Relaxed structures: Mn2HgS3

Films of Mn2HgS3 with (100) faces were cut to different thicknesses. Each has the bulk's composition, and bare surfaces. Indices refer to the conventional cell of the ordered crystal (Imm2). On the cubic axes of the simpler crystal in which Mn and Hg aren't told apart, (100) is of the type {110}. The in-plane lattice was held at the bulk's, and all atoms relaxed.

The (100) surface of Mn2HgS3 (Imm2), 4.1 Å film, spin-polarized, relaxed in PBE (GPAW):
12
Lattice="12.1522 0 0 0 5.74 0 0 0 15.035" pbc="T T F"
S 6.076 1.802 6.275
S 2.101 1.572 6.396
S 10.051 1.572 6.396
Mn 4.053 2.642 7.142
Mn 8.099 2.642 7.142
Hg 0 2.686 7.241
Hg 6.076 5.556 7.794
Mn 2.023 5.512 7.893
Mn 10.129 5.512 7.893
S 3.975 4.442 8.639
S 8.177 4.442 8.639
S 0 4.672 8.76

The (100) surface of Mn2HgS3 (Imm2), 6.1 Å film, spin-polarized, relaxed in PBE (GPAW):
18
Lattice="12.1522 0 0 0 5.74 0 0 0 17.0701" pbc="T T F"
S 6.076 1.624 6.266
S 2.179 1.404 6.462
S 9.974 1.404 6.462
Hg 0 2.537 6.863
Mn 4.082 2.693 6.872
Mn 8.07 2.693 6.872
Mn 2.056 0.141 8.535
Mn 10.097 0.141 8.535
Hg 6.076 0.362 8.535
S 4.012 4.404 8.535
S 8.14 4.404 8.535
S 0 4.584 8.535
Hg 0 2.537 10.207
Mn 4.082 2.693 10.198
Mn 8.07 2.693 10.198
S 2.179 1.404 10.608
S 9.974 1.404 10.608
S 6.076 1.624 10.804

The (100) surface of Mn2HgS3 (Imm2), 8.1 Å film, spin-polarized, relaxed in PBE (GPAW):
24
Lattice="12.1522 0 0 0 5.74 0 0 0 19.1051" pbc="T T F"
S 6.076 1.667 6.279
S 2.169 1.397 6.413
S 9.983 1.397 6.413
Hg 0 2.508 6.96
Mn 4.063 2.634 7.013
Mn 8.09 2.634 7.013
Hg 6.076 0.149 8.319
Mn 2.039 0.091 8.412
Mn 10.114 0.091 8.412
S 0 4.539 8.54
S 3.975 4.362 8.648
S 8.177 4.362 8.648
S 2.101 1.492 10.457
S 10.051 1.492 10.457
S 6.076 1.669 10.565
Mn 4.037 2.961 10.693
Mn 8.115 2.961 10.693
Hg 0 3.019 10.786
Hg 6.076 5.378 12.145
Mn 2.013 5.504 12.093
Mn 10.139 5.504 12.093
S 3.907 4.267 12.692
S 8.245 4.267 12.692
S 0 4.537 12.826
